Relaxed structures: Ni6TiGe4

In Ni6TiGe4, a fraction x of the Ge atoms was replaced by Si. Every composition used one cell of 11 atoms with 4 of these sites, and the atoms and the lattice relaxed.

Ni6TiGe4 (P-6m2), relaxed in r2SCAN:
{"group": "P-6m2", "cell": {"a": 6.755, "c": 3.548}, "sites": [["Ge", "1c", "1/3", "2/3", 0], ["Ge", "3k", 0.3687, 0.1843, 0.5], ["Ni", "3j", 0.5359, 0.0718, 0], ["Ni", "3k", 0.2012, 0.4024, 0.5], ["Ti", "1a", 0, 0, 0]]}

Ni6TiGe4 (P-6m2), relaxed in PBEsol:
{"group": "P-6m2", "cell": {"a": 6.73, "c": 3.537}, "sites": [["Ge", "1c", "1/3", "2/3", 0], ["Ge", "3k", 0.3693, 0.1847, 0.5], ["Ni", "3j", 0.5359, 0.0717, 0], ["Ni", "3k", 0.2016, 0.4032, 0.5], ["Ti", "1a", 0, 0, 0]]}

Ni6TiGe4 (P-6m2), relaxed in HSE06:
{"group": "P-6m2", "cell": {"a": 6.775, "c": 3.499}, "sites": [["Ge", "1c", "1/3", "2/3", 0], ["Ge", "3k", 0.3689, 0.1845, 0.5], ["Ni", "3j", 0.5353, 0.0705, 0], ["Ni", "3k", 0.1995, 0.3991, 0.5], ["Ti", "1a", 0, 0, 0]]}

Ni6TiGe4 (P-6m2), relaxed in HSEsol:
{"group": "P-6m2", "cell": {"a": 6.706, "c": 3.472}, "sites": [["Ge", "1c", "1/3", "2/3", 0], ["Ge", "3k", 0.3693, 0.1846, 0.5], ["Ni", "3j", 0.5353, 0.0705, 0], ["Ni", "3k", 0.1999, 0.3999, 0.5], ["Ti", "1a", 0, 0, 0]]}

Ni6TiSiGe3 (P-6m2), relaxed in PBEsol:
{"group": "P-6m2", "cell": {"a": 6.677, "c": 3.517}, "sites": [["Ge", "3k", 0.035, 0.5175, 0.5], ["Ni", "3j", 0.1992, 0.3983, 0], ["Ni", "3k", 0.2556, 0.1278, 0.5], ["Si", "1a", 0, 0, 0], ["Ti", "1e", "2/3", "1/3", 0]]}

Ni6TiSiGe3 (P-6m2), relaxed in HSE06:
{"group": "P-6m2", "cell": {"a": 6.706, "c": 3.491}, "sites": [["Ge", "3k", 0.0345, 0.5173, 0.5], ["Ni", "3j", 0.1985, 0.397, 0], ["Ni", "3k", 0.2579, 0.129, 0.5], ["Si", "1a", 0, 0, 0], ["Ti", "1e", "2/3", "1/3", 0]]}

Ni6TiSiGe3 (P-6m2), relaxed in HSEsol:
{"group": "P-6m2", "cell": {"a": 6.642, "c": 3.463}, "sites": [["Ge", "3k", 0.0349, 0.5175, 0.5], ["Ni", "3j", 0.1987, 0.3974, 0], ["Ni", "3k", 0.2577, 0.1288, 0.5], ["Si", "1a", 0, 0, 0], ["Ti", "1e", "2/3", "1/3", 0]]}

Ni6TiSi2Ge2 (Amm2), relaxed in PBEsol:
{"group": "Amm2", "cell": {"a": 3.504, "b": 6.619, "c": 11.501}, "sites": [["Ge", "4e", 0.5, 0.2245, 0.5929], ["Ni", "2a", 0, 0, 0.5329], ["Ni", "2b", 0.5, 0, 0.2066], ["Ni", "4d", 0, 0.1944, 0.7386], ["Ni", "4e", 0.5, 0.1985, 0.3964], ["Si", "2a", 0, 0, 0.3343], ["Si", "2b", 0.5, 0, 0.8123], ["Ti", "2a", 0, 0, 0.9914]]}

Ni6TiSi2Ge2 (Amm2), relaxed in HSE06:
{"group": "Amm2", "cell": {"a": 3.478, "b": 6.643, "c": 11.546}, "sites": [["Ge", "4e", 0.5, 0.2247, 0.5928], ["Ni", "2a", 0, 0, 0.532], ["Ni", "2b", 0.5, 0, 0.2054], ["Ni", "4d", 0, 0.195, 0.7386], ["Ni", "4e", 0.5, 0.2006, 0.3968], ["Si", "2a", 0, 0, 0.3342], ["Si", "2b", 0.5, 0, 0.8131], ["Ti", "2a", 0, 0, 0.9923]]}

Ni6TiSi2Ge2 (Amm2), relaxed in HSEsol:
{"group": "Amm2", "cell": {"a": 3.452, "b": 6.583, "c": 11.436}, "sites": [["Ge", "4e", 0.5, 0.2245, 0.5928], ["Ni", "2a", 0, 0, 0.5323], ["Ni", "2b", 0.5, 0, 0.2055], ["Ni", "4d", 0, 0.1952, 0.7383], ["Ni", "4e", 0.5, 0.2001, 0.3967], ["Si", "2a", 0, 0, 0.3342], ["Si", "2b", 0.5, 0, 0.8128], ["Ti", "2a", 0, 0, 0.9928]]}

Ni6TiSi3Ge (Amm2), relaxed in PBEsol:
{"group": "Amm2", "cell": {"a": 3.492, "b": 6.569, "c": 11.409}, "sites": [["Ge", "2b", 0.5, 0, 0.815], ["Ni", "2a", 0, 0, 0.5345], ["Ni", "2b", 0.5, 0, 0.2006], ["Ni", "4d", 0, 0.2047, 0.7274], ["Ni", "4e", 0.5, 0.1926, 0.4011], ["Si", "2a", 0, 0, 0.333], ["Si", "4e", 0.5, 0.2181, 0.5931], ["Ti", "2a", 0, 0, 0.0071]]}

Ni6TiSi3Ge (Amm2), relaxed in HSE06:
{"group": "Amm2", "cell": {"a": 3.467, "b": 6.593, "c": 11.439}, "sites": [["Ge", "2b", 0.5, 0, 0.8152], ["Ni", "2a", 0, 0, 0.5343], ["Ni", "2b", 0.5, 0, 0.1993], ["Ni", "4d", 0, 0.2055, 0.7278], ["Ni", "4e", 0.5, 0.1944, 0.4019], ["Si", "2a", 0, 0, 0.333], ["Si", "4e", 0.5, 0.2191, 0.5928], ["Ti", "2a", 0, 0, 0.0065]]}

Ni6TiSi3Ge (Amm2), relaxed in HSEsol:
{"group": "Amm2", "cell": {"a": 3.442, "b": 6.536, "c": 11.336}, "sites": [["Ge", "2b", 0.5, 0, 0.8152], ["Ni", "2a", 0, 0, 0.5343], ["Ni", "2b", 0.5, 0, 0.1996], ["Ni", "4d", 0, 0.205, 0.7281], ["Ni", "4e", 0.5, 0.194, 0.4017], ["Si", "2a", 0, 0, 0.333], ["Si", "4e", 0.5, 0.2189, 0.5929], ["Ti", "2a", 0, 0, 0.006]]}

Ni6TiSi4 (P-6m2), relaxed in PBEsol:
{"group": "P-6m2", "cell": {"a": 6.522, "c": 3.483}, "sites": [["Ni", "3j", 0.5348, 0.0695, 0], ["Ni", "3k", 0.2008, 0.4016, 0.5], ["Si", "1c", "1/3", "2/3", 0], ["Si", "3k", 0.3761, 0.188, 0.5], ["Ti", "1a", 0, 0, 0]]}

Ni6TiSi4 (P-6m2), relaxed in HSE06:
{"group": "P-6m2", "cell": {"a": 6.541, "c": 3.457}, "sites": [["Ni", "3j", 0.5343, 0.0687, 0], ["Ni", "3k", 0.1994, 0.3989, 0.5], ["Si", "1c", "1/3", "2/3", 0], ["Si", "3k", 0.3747, 0.1874, 0.5], ["Ti", "1a", 0, 0, 0]]}

Ni6TiSi4 (P-6m2), relaxed in HSEsol:
{"group": "P-6m2", "cell": {"a": 6.486, "c": 3.433}, "sites": [["Ni", "3j", 0.5343, 0.0687, 0], ["Ni", "3k", 0.1998, 0.3996, 0.5], ["Si", "1c", "1/3", "2/3", 0], ["Si", "3k", 0.3749, 0.1874, 0.5], ["Ti", "1a", 0, 0, 0]]}
